Relaxed structures: FeNiB2

A uniaxial stress strained FeNiB2 along [010]. Positive strain is tensile. Indices refer to the conventional cell of the ordered crystal (Amm2). The atoms and the rest of the lattice relaxed, so that the only stress is the imposed one.

FeNiB2 (Amm2), -2.4% uniaxial strain along [010], spin-polarized, relaxed in LDA (VASP):
{"group": "Amm2", "cell": {"a": 3.035, "b": 2.739, "c": 7.224}, "sites": [["B", "2a", 0, 0, 0.5716], ["B", "2b", 0.5, 0, 0.426], ["Fe", "2a", 0, 0, 0.86], ["Ni", "2b", 0.5, 0, 0.1423]]}

FeNiB2 (Amm2), -1.2% uniaxial strain along [010], spin-polarized, relaxed in LDA (VASP):
{"group": "Amm2", "cell": {"a": 3.017, "b": 2.773, "c": 7.203}, "sites": [["B", "2a", 0, 0, 0.5714], ["B", "2b", 0.5, 0, 0.4263], ["Fe", "2a", 0, 0, 0.86], ["Ni", "2b", 0.5, 0, 0.1423]]}

FeNiB2 (Amm2), +1.2% uniaxial strain along [010], spin-polarized, relaxed in LDA (VASP):
{"group": "Amm2", "cell": {"a": 2.985, "b": 2.84, "c": 7.164}, "sites": [["B", "2a", 0, 0, 0.5712], ["B", "2b", 0.5, 0, 0.4267], ["Fe", "2a", 0, 0, 0.8599], ["Ni", "2b", 0.5, 0, 0.1422]]}

FeNiB2 (Amm2), +2.4% uniaxial strain along [010], spin-polarized, relaxed in LDA (VASP):
{"group": "Amm2", "cell": {"a": 2.969, "b": 2.874, "c": 7.147}, "sites": [["B", "2a", 0, 0, 0.5711], ["B", "2b", 0.5, 0, 0.4268], ["Fe", "2a", 0, 0, 0.8599], ["Ni", "2b", 0.5, 0, 0.1422]]}

FeNiB2 (Amm2), +2.4% uniaxial strain along [010], other dimensions held, spin-polarized, relaxed in LDA (VASP):
{"group": "Amm2", "cell": {"a": 3.002, "b": 2.874, "c": 7.182}, "sites": [["B", "2a", 0, 0, 0.5708], ["B", "2b", 0.5, 0, 0.427], ["Fe", "2a", 0, 0, 0.8601], ["Ni", "2b", 0.5, 0, 0.142]]}
